Relaxed structures: CdS

In CdS, a fraction x of the Cd atoms was replaced by Hg. Every composition used one cell of 8 atoms with 4 of these sites, and the atoms and the lattice relaxed.

Cd3HgS4 (P-43m), relaxed in AM05 (SIESTA):
{"group": "P-43m", "cell": {"a": 5.876}, "sites": [["Cd", "3c", 0, 0.5, 0.5], ["Hg", "1a", 0, 0, 0], ["S", "4e", 0.2519, 0.2519, 0.7481]]}

CdHgS2 (P-4m2), relaxed in r2SCAN (VASP):
{"group": "P-4m2", "cell": {"a": 4.186, "c": 5.891}, "sites": [["Cd", "1a", 0, 0, 0], ["Hg", "1c", 0.5, 0.5, 0.5], ["S", "2g", 0, 0.5, 0.2466]]}

CdHgS2 (P-4m2), relaxed in AM05 (SIESTA):
{"group": "P-4m2", "cell": {"a": 4.179, "c": 5.856}, "sites": [["Cd", "1a", 0, 0, 0], ["Hg", "1c", 0.5, 0.5, 0.5], ["S", "2g", 0, 0.5, 0.2466]]}
